Trigonal Hf2Cu3Ga from first principles

This crystal was derived from Sc2Cu3Ga (R-3m) by replacing Sc by Hf.

r2SCAN: meta-GGA DFT (our DFT code), gave the structure
HSE06: hybrid DFT (our DFT code), at the r2SCAN geometry
PBEsol: plane-wave DFT (our DFT code), relaxed for itself
PBEsol+SOC: plane-wave DFT (VASP), at the r2SCAN geometry

Computing times, on virtual CPUs of a shared AMD EPYC server
Method | k-points | One run
r2SCAN (our DFT code) | 10×10×10 | 2.4 min on 1 CPU
r2SCAN (GPAW) | 10×10×10 | not given
PBEsol (our DFT code) | 10×10×10 | 84 s on 1 CPU
PBEsol+SOC (VASP) | 10×10×10 | not given
OFR2 (VASP) | 10×10×10 | not given
r2SCAN+D3(BJ)-ATM (our DFT code) | 10×10×10 | 86 s on 1 CPU
HSE06 (our DFT code) | 8×8×8 | 42 s on 12 CPUs
One run is the wall time to compute the 6-atom cell from scratch, at fixed geometry with those k-points, plus any analysis of its bands, orbitals and charges, which differs between methods.

r2SCAN tends to overstate a metal's moments. HSE06 tends to make a metal's bands too wide and its moments too large, so a GGA is often nearer to measurement. The density of states is a broadened average over interpolated bands, and can be 20% or more from the value at the Fermi level itself. The spins were started parallel, and another order may lie lower. A review of the runs doubts the spin moment per atom and density of states from PBEsol+SOC (VASP), as a missing or small moment may come from starting with too little spin, or none.

data_Hf2Cu3Ga
_symmetry_space_group_name_H-M 'R-3m'
_symmetry_Int_Tables_number 166
_cell_length_a 5.053
_cell_length_b 5.053
_cell_length_c 12.328
_cell_angle_alpha 90
_cell_angle_beta 90
_cell_angle_gamma 120
loop_
_atom_site_label
_atom_site_fract_x
_atom_site_fract_y
_atom_site_fract_z
Hf1 0 0 0.3751
Cu1 0 0.5 0.5
Ga1 0 0 0

Property | Method and value
Formation energy (eV/atom) | r2SCAN gives −0.247, PBEsol gives −0.234
Spin moment per atom (μB) | r2SCAN gives 0.34, HSE06 gives 0.41, PBEsol gives 0.24, PBEsol+SOC gives 0.00
Volume per atom (Å³) | r2SCAN gives 15.14, PBEsol gives 14.81
Bulk modulus (GPa) | PBEsol gives 146
Density of states at E_F (states/eV per atom) | r2SCAN gives 0.70, HSE06 gives 0.46, PBEsol gives 0.98, PBEsol+SOC gives 1.38
Shear modulus (GPa) | PBEsol gives 68
Debye temperature from elasticity (K) | PBEsol gives 329

It has no band gap in r2SCAN. It has none in HSE06 either.

At 0 K, PBEsol finds no imaginary vibration at the zone centre, though the machine-learned potential PET-OMat-S finds a vibration that is very soft or unstable.